Relaxed structures: MgCd2HgSe4

The amount of Ga in MgCd2HgSe4 was varied, by putting it in place of one Mg atom in cells of 64 and 40 atoms. In each cell the atoms and the lattice relaxed.

MgCd2HgSe4 (I-42m), relaxed in r2SCAN+SOC (our DFT code):
{"group": "I-42m", "cell": {"a": 6.082, "c": 12.218}, "sites": [["Cd", "4d", 0, 0.5, 0.25], ["Hg", "2b", 0, 0, 0.5], ["Mg", "2a", 0, 0, 0], ["Se", "8i", 0.243, 0.243, 0.123]]}

Ga substituting for Mg in MgCd2HgSe4 (I-42m), 12.5% Ga, relaxed in r2SCAN (our DFT code):
{"group": "P-42m", "cell": {"a": 12.198, "c": 12.211}, "sites": [["Cd", "8o", 0.0013, 0.2485, 0.7514], ["Cd", "8o", 0.2497, 0.4995, 0.2513], ["Ga", "1a", 0, 0, 0], ["Hg", "1b", 0.5, 0.5, 0.5], ["Hg", "1c", 0, 0, 0.5], ["Hg", "2f", 0, 0.5, 0.5], ["Hg", "4n", 0.253, 0.253, 0.9961], ["Mg", "1d", 0.5, 0.5, 0], ["Mg", "2e", 0, 0.5, 0], ["Mg", "4n", 0.2497, 0.2497, 0.4995], ["Se", "4n", 0.1169, 0.1169, 0.1159], ["Se", "4n", 0.1286, 0.1286, 0.6234], ["Se", "4n", 0.3708, 0.3708, 0.6227], ["Se", "4n", 0.3791, 0.3791, 0.1243], ["Se", "8o", 0.1206, 0.3797, 0.8762], ["Se", "8o", 0.1279, 0.3693, 0.3756]]}

Ga substituting for Mg in MgCd2HgSe4 (I-42m), 12.5% Ga, relaxed in PBEsol (our DFT code):
{"group": "P-42m", "cell": {"a": 12.102, "c": 12.149}, "sites": [["Cd", "8o", 0.001, 0.2487, 0.7513], ["Cd", "8o", 0.2497, 0.4999, 0.2511], ["Ga", "1a", 0, 0, 0], ["Hg", "1b", 0.5, 0.5, 0.5], ["Hg", "1c", 0, 0, 0.5], ["Hg", "2f", 0, 0.5, 0.5], ["Hg", "4n", 0.2525, 0.2525, 0.9977], ["Mg", "1d", 0.5, 0.5, 0], ["Mg", "2e", 0, 0.5, 0], ["Mg", "4n", 0.2498, 0.2498, 0.4996], ["Se", "4n", 0.1183, 0.1183, 0.1172], ["Se", "4n", 0.1278, 0.1278, 0.6239], ["Se", "4n", 0.3717, 0.3717, 0.6233], ["Se", "4n", 0.3784, 0.3784, 0.125], ["Se", "8o", 0.1216, 0.3786, 0.8758], ["Se", "8o", 0.1273, 0.3706, 0.3753]]}

Ga substituting for Mg in MgCd2HgSe4 (I-42m), 12.5% Ga, relaxed in HSE06 (VASP):
{"group": "P-42m", "cell": {"a": 12.206, "c": 12.225}, "sites": [["Cd", "8o", 0.0013, 0.2489, 0.7509], ["Cd", "8o", 0.2498, 0.4996, 0.251], ["Ga", "1a", 0, 0, 0], ["Hg", "1b", 0.5, 0.5, 0.5], ["Hg", "1c", 0, 0, 0.5], ["Hg", "2f", 0, 0.5, 0.5], ["Hg", "4n", 0.2526, 0.2526, 0.9962], ["Mg", "1d", 0.5, 0.5, 0], ["Mg", "2e", 0, 0.5, 0], ["Mg", "4n", 0.2499, 0.2499, 0.4995], ["Se", "4n", 0.117, 0.117, 0.1161], ["Se", "4n", 0.1285, 0.1285, 0.6228], ["Se", "4n", 0.3711, 0.3711, 0.6225], ["Se", "4n", 0.3787, 0.3787, 0.1236], ["Se", "8o", 0.1208, 0.3794, 0.8767], ["Se", "8o", 0.1279, 0.3698, 0.3761]]}

Ga substituting for Mg in MgCd2HgSe4 (I-42m), 20% Ga, relaxed in r2SCAN (our DFT code):
{"group": "I-4", "cell": {"a": 13.654, "c": 12.179}, "sites": [["Cd", "2c", 0, 0.5, 0.25], ["Cd", "2d", 0, 0.5, 0.75], ["Cd", "8g", 0.0978, 0.1992, 0.2463], ["Cd", "8g", 0.1006, 0.1976, 0.7529], ["Ga", "2a", 0, 0, 0], ["Hg", "2b", 0, 0, 0.5], ["Hg", "8g", 0.1032, 0.6949, 0.0034], ["Mg", "8g", 0.0994, 0.7013, 0.5009], ["Se", "8g", 0.0442, 0.3459, 0.6268], ["Se", "8g", 0.0468, 0.8594, 0.8848], ["Se", "8g", 0.0511, 0.8457, 0.376], ["Se", "8g", 0.0561, 0.3527, 0.1223], ["Se", "8g", 0.2428, 0.7502, 0.6263]]}

Ga substituting for Mg in MgCd2HgSe4 (I-42m), 20% Ga, relaxed in PBEsol (our DFT code):
{"group": "I-4", "cell": {"a": 13.544, "c": 12.122}, "sites": [["Cd", "2c", 0, 0.5, 0.25], ["Cd", "2d", 0, 0.5, 0.75], ["Cd", "8g", 0.0979, 0.1993, 0.2464], ["Cd", "8g", 0.1005, 0.1977, 0.7527], ["Ga", "2a", 0, 0, 0], ["Hg", "2b", 0, 0, 0.5], ["Hg", "8g", 0.1031, 0.6961, 0.0032], ["Mg", "8g", 0.099, 0.701, 0.5009], ["Se", "8g", 0.0459, 0.3466, 0.627], ["Se", "8g", 0.0472, 0.8581, 0.8839], ["Se", "8g", 0.0508, 0.8466, 0.3755], ["Se", "8g", 0.0548, 0.3523, 0.1227], ["Se", "8g", 0.2436, 0.7504, 0.6266]]}

Ga substituting for Mg in MgCd2HgSe4 (I-42m), 20% Ga, relaxed in r2SCAN+SOC (our DFT code):
{"group": "I-4", "cell": {"a": 13.635, "c": 12.173}, "sites": [["Cd", "2c", 0, 0.5, 0.25], ["Cd", "2d", 0, 0.5, 0.75], ["Cd", "8g", 0.0979, 0.1993, 0.2465], ["Cd", "8g", 0.1006, 0.1977, 0.7527], ["Ga", "2a", 0, 0, 0], ["Hg", "2b", 0, 0, 0.5], ["Hg", "8g", 0.1031, 0.6952, 0.0033], ["Mg", "8g", 0.0994, 0.7013, 0.5009], ["Se", "8g", 0.0447, 0.3462, 0.6263], ["Se", "8g", 0.0469, 0.859, 0.8848], ["Se", "8g", 0.051, 0.8461, 0.3764], ["Se", "8g", 0.0557, 0.3525, 0.1221], ["Se", "8g", 0.2434, 0.7503, 0.6259]]}

Ga substituting for Mg in MgCd2HgSe4 (I-42m), 20% Ga, relaxed in HSE06 (VASP):
{"group": "I-4", "cell": {"a": 13.659, "c": 12.194}, "sites": [["Cd", "2c", 0, 0.5, 0.25], ["Cd", "2d", 0, 0.5, 0.75], ["Cd", "8g", 0.098, 0.1994, 0.2471], ["Cd", "8g", 0.1008, 0.198, 0.7521], ["Ga", "2a", 0, 0, 0], ["Hg", "2b", 0, 0, 0.5], ["Hg", "8g", 0.1027, 0.6957, 0.0033], ["Mg", "8g", 0.0994, 0.7011, 0.5009], ["Se", "8g", 0.0448, 0.3464, 0.6258], ["Se", "8g", 0.0467, 0.8593, 0.8845], ["Se", "8g", 0.0511, 0.8459, 0.3767], ["Se", "8g", 0.0558, 0.3524, 0.1221], ["Se", "8g", 0.2433, 0.75, 0.6254]]}
